Computed properties of K3Li5S4 (P-43m)

This crystal was modelled from Li2S (Fm-3m) by replacing 37.5% of the Li by K in an ordered pattern.

Method
PBEsol: plane-wave DFT (VASP), gave the structure
HSE06@PBE: hybrid DFT (GPAW), at the PBEsol geometry
PET-OMAD-S: machine-learned potential, relaxed for itself
r2SCAN: meta-GGA DFT (VASP), at the PBEsol geometry

Computing times, on virtual CPUs of a shared Intel Xeon server
Method | k-points | One run
PBEsol (VASP) | 5×5×5 | not given
r2SCAN (VASP) | 5×5×5 | not given
HSE06@PBE (GPAW) | 3×3×3 | 76 s on 2 CPUs
PET-OMAD-S | n/a | under 1 s on 1 CPU
One run is the wall time to compute the 12-atom cell from scratch, at fixed geometry with those k-points, plus any analysis of its bands, orbitals and charges, which differs between methods.

A machine-learned potential finds that this structure, once disturbed, distorts and gains at least 147 meV per atom. The formation energy's elemental references include the S8 molecule.

Structure
Cubic, P-43m (No. 215), with a = 6.471 Å
K 3c (0, 1/2, 1/2)
Li 1a (0, 0, 0), 3d (0, 0, 1/2), 1b (1/2, 1/2, 1/2)
S 4e (0.226, 0.226, 0.774)

Properties
Property | Method and value
Band gap (eV) | PBEsol gives 2.73, HSE06@PBE gives 3.75, r2SCAN gives 3.31
Formation energy (eV/atom) | PBEsol gives −1.033, PET-OMAD-S gives −1.042
Volume per atom (Å³) | PBEsol gives 22.58, PET-OMAD-S gives 22.57
Harmonic-mean electron mass (m_e) | PBEsol gives 0.372
Long-wavelength refractive index | PBEsol gives 1.93

In PBEsol the gap is nearly direct in this ordered cell; the valence edge is mainly S p; the conduction edge is mainly S s and Li s. Local-orbital vdW-DF2 in the program SIESTA disagrees on the formation energy, giving −1.392 eV/atom.

Stability
At 0 K, PBEsol finds it unstable, with imaginary vibration at the zone centre (down to 121i cm⁻¹).